Computed properties of Sr3Co2Se5Cl2 (I4/mmm)

This crystal was built from Sr3Co2O5Cl2 (I4/mmm) by replacing O by Se.

How was it computed?
rev-vdW-DF2: plane-wave DFT (VASP), gave the structure

Computing times, on virtual CPUs of a shared server
Method | k-points | One run
rev-vdW-DF2 (VASP) | 7×7×7 | 5 min on 12 CPUs
revTPSS (VASP) | 7×7×7 | 15 min on 8 CPUs
One run is the wall time to compute the 12-atom cell from scratch, at fixed geometry with those k-points, plus any analysis of its bands, orbitals and charges, which differs between methods.

An atom moved by 0.8 Å as the cell relaxed, so its bonds may not be those that it was built with. A machine-learned potential finds that this structure, once disturbed, distorts and gains at least 13 meV per atom. The density of states is a broadened average over interpolated bands, and can be 20% or more from the value at the Fermi level itself. The properties listed below are for a state with no moment on Co. The k-mesh alone can make changes of about 3% in the density of states, so its trend here is hardly resolved.

Where are the atoms?
The crystal is tetragonal (I4/mmm). Its primitive cell in POSCAR format:
Sr3Co2Se5Cl2
1.0
-3.1479 0 3.1479
-3.1479 0 -3.1479
0 -14.4293 3.1479
Se Cl Co Sr
5 2 2 3
Direct
0.6061 0.8939 0.7878
0.3939 0.1061 0.2122
0.1061 0.3939 0.7878
0.5 0.5 0
0.8939 0.6061 0.2122
0.7139 0.2861 0.5722
0.2861 0.7139 0.4278
0.4194 0.5806 0.1611
0.5806 0.4194 0.8389
0.1831 0.8169 0.6339
0.8169 0.1831 0.3661
0 0 0

What does the calculation predict?
Property | rev-vdW-DF2
Formation energy (eV/atom) | −1.291
Volume per atom (Å³) | 23.83
Density of states within 0.4 eV of E_F (states/eV per atom) | 0.58

It has no band gap in rev-vdW-DF2, and the states at the Fermi level are mainly Co d and Se p.